Relaxed structures: Cd4ZnSe5

In Cd4ZnSe5, every Zn atom was replaced by Mg, Sn or Hg. Each began in the structure of Cd4ZnSe5, and the atoms and the lattice relaxed within its symmetry.

Cd4MgSe5 (I-4), relaxed in HSE06 (VASP):
{"group": "I-4", "cell": {"a": 9.654, "c": 6.103}, "sites": [["Cd", "8g", 0.1005, 0.7983, 0.7494], ["Mg", "2c", 0, 0.5, 0.25], ["Se", "2a", 0, 0, 0], ["Se", "8g", 0.0971, 0.3046, 0.4928]]}

Cd4SnSe5 (I-4), relaxed in PBEsol (VASP):
{"group": "I-4", "cell": {"a": 9.788, "c": 6.236}, "sites": [["Cd", "8g", 0.1001, 0.8059, 0.7492], ["Se", "2a", 0, 0, 0], ["Se", "8g", 0.1072, 0.2892, 0.5209], ["Sn", "2c", 0, 0.5, 0.25]]}

Cd4HgSe5 (I-4), relaxed in HSE06 (VASP):
{"group": "I-4", "cell": {"a": 9.733, "c": 6.152}, "sites": [["Cd", "8g", 0.0999, 0.8001, 0.7505], ["Hg", "2c", 0, 0.5, 0.25], ["Se", "2a", 0, 0, 0], ["Se", "8g", 0.1004, 0.2991, 0.5011]]}

Cd4SnSe5 (I-4), held on the lattice of Cd4ZnSe5, relaxed in HSE06 (VASP):
{"group": "I-4", "cell": {"a": 9.566, "c": 6.057}, "sites": [["Cd", "8g", 0.1039, 0.8085, 0.7489], ["Se", "2a", 0, 0, 0], ["Se", "8g", 0.1054, 0.2898, 0.5263], ["Sn", "2c", 0, 0.5, 0.25]]}

Cd4SnSe5 (I-4), held on the lattice of Cd4ZnSe5, relaxed in PBEsol (VASP):
{"group": "I-4", "cell": {"a": 9.475, "c": 6.002}, "sites": [["Cd", "8g", 0.1115, 0.8133, 0.7477], ["Se", "2a", 0, 0, 0], ["Se", "8g", 0.101, 0.292, 0.5352], ["Sn", "2c", 0, 0.5, 0.25]]}

Cd4SnSe5 (I-4), held on the lattice of Cd4ZnSe5, relaxed in r2SCAN (VASP):
{"group": "I-4", "cell": {"a": 9.542, "c": 6.047}, "sites": [["Cd", "8g", 0.108, 0.8111, 0.7484], ["Se", "2a", 0, 0, 0], ["Se", "8g", 0.1032, 0.2907, 0.5311], ["Sn", "2c", 0, 0.5, 0.25]]}
